Relaxed structures: Ca3SiO5

In Ca3SiO5, every Si atom was replaced by Ge or Sn. Each began in the structure of Ca3SiO5, and the atoms and the lattice relaxed within its symmetry.

Ca3SiO5 (I4/mcm), relaxed in r2SCAN (VASP):
{"group": "I4/mcm", "cell": {"a": 6.475, "c": 10.501}, "sites": [["Ca", "4a", 0, 0, 0.25], ["Ca", "8h", 0.1821, 0.3179, 0.5], ["O", "4c", 0, 0, 0], ["O", "16l", 0.1392, 0.3608, 0.1542], ["Si", "4b", 0, 0.5, 0.25]]}

Ca3SiO5 (I4/mcm), relaxed in LDA (SIESTA):
{"group": "I4/mcm", "cell": {"a": 6.316, "c": 10.352}, "sites": [["Ca", "4a", 0, 0, 0.25], ["Ca", "8h", 0.179, 0.321, 0.5], ["O", "4c", 0, 0, 0], ["O", "16l", 0.1421, 0.3579, 0.1526], ["Si", "4b", 0, 0.5, 0.25]]}

Ca3GeO5 (I4/mcm), unstable to distortion according to a learned potential, relaxed in PBEsol (GPAW) (doubtful: two programs disagree under PBEsol):
{"group": "I4/mcm", "cell": {"a": 6.445, "c": 11.01}, "sites": [["Ca", "4a", 0, 0, 0.25], ["Ca", "8h", 0.1809, 0.3191, 0.5], ["Ge", "4b", 0, 0.5, 0.25], ["O", "4c", 0, 0, 0], ["O", "16l", 0.1497, 0.3503, 0.1488]]}

Ca3SnO5 (I4/mcm), unstable to distortion according to a learned potential, relaxed in PBEsol (GPAW):
{"group": "I4/mcm", "cell": {"a": 6.477, "c": 11.787}, "sites": [["Ca", "4a", 0, 0, 0.25], ["Ca", "8h", 0.1842, 0.3158, 0.5], ["O", "4c", 0, 0, 0], ["O", "16l", 0.1633, 0.3367, 0.1465], ["Sn", "4b", 0, 0.5, 0.25]]}

Ca3SnO5 (I4/mcm), unstable to distortion according to a learned potential, relaxed in LDA (SIESTA):
{"group": "I4/mcm", "cell": {"a": 6.356, "c": 11.651}, "sites": [["Ca", "4a", 0, 0, 0.25], ["Ca", "8h", 0.1779, 0.3221, 0.5], ["O", "4c", 0, 0, 0], ["O", "16l", 0.1666, 0.3334, 0.1449], ["Sn", "4b", 0, 0.5, 0.25]]}
